Crystal record: TiW2C2 (Immm)

This crystal was modelled from TiV2C2 (Immm) by replacing V by W.

Structure relaxed by r2SCAN in our DFT code. Relaxed separately: the hybrid HSE06 (our DFT code).

Computing times, on virtual CPUs of a shared AMD EPYC server
Method | k-points | One run
r2SCAN (our DFT code) | 12×12×12 | 56 s on 1 CPU
r2SCAN+D3(BJ) (our DFT code) | 12×12×12 | 32 s on 1 CPU
HSE06 (our DFT code) | 10×10×10 | 32 s on 6 CPUs
One run is the wall time to compute the 5-atom cell from scratch, at fixed geometry with those k-points, plus any analysis of its bands, orbitals and charges, which differs between methods.

The formation energy's elemental references include diamond-cubic C. The plasma energy is the unscreened one, from the bands' slopes on the Fermi surface, which was sampled on a fine grid of its own, and not on the k-mesh. It is not the plasmon's energy, which is shifted by transitions between bands. Among metals that have been measured, Drude fits to optical data mostly come within 10% of such values for simple and noble metals. They are up to about 40% lower for transition metals and their compounds, and lower still for strongly correlated ones. The mean over directions is a root mean square. Spin-orbit coupling can matter with W: in tests on metals with 5d elements, it lowered the plasma energy by 5% typically and 17% at most. The resistivity is only the part that phonons cause in a perfect, ordered crystal, by the Boltzmann equation with harmonic phonons and no thermal expansion. In tests, half of 74 compounds measured 1.1 to 2 times r2SCAN's value, or 1.2 to 2.1 times PBEsol's, in part from their defects. A quarter measured more, carbides often several times as much, and a few about a third less than was computed. Spin-orbit coupling is left out, and can matter with W: in tests with Ta, W, Re, Ir and Pt, leaving it out put the resistivity 4 to 36% low. The mean over directions is the inverse of the mean conductivity, and is near a polycrystal's value. HSE06 tends to make a metal's bands too wide and its moments too large, so a GGA is often nearer to measurement.

Orthorhombic, Immm (No. 71), with a = 3.017 Å, b = 4.282 Å, c = 9.083 Å
C 4j (1/2, 0, 0.164)
Ti 2a (0, 0, 0)
W 4i (0, 0, 0.326)

Property | r2SCAN | HSE06
Formation energy (eV/atom) | −0.370 | −0.358
Volume per atom (Å³) | 11.73 | 11.58
Resistivity from phonons at 300 K (mean over directions), in μΩ cm | 22.6 | n/a
Drude plasma energy (mean over directions), in eV | 4.81 | n/a

It has no band gap in r2SCAN, and the states at the Fermi level are mainly W d and Ti d. It has none in HSE06 either. GAM in the program VASP disagrees on the formation energy, giving 0.117 eV/atom.

At 0 K, r2SCAN finds no imaginary vibration in a supercell of 625 atoms.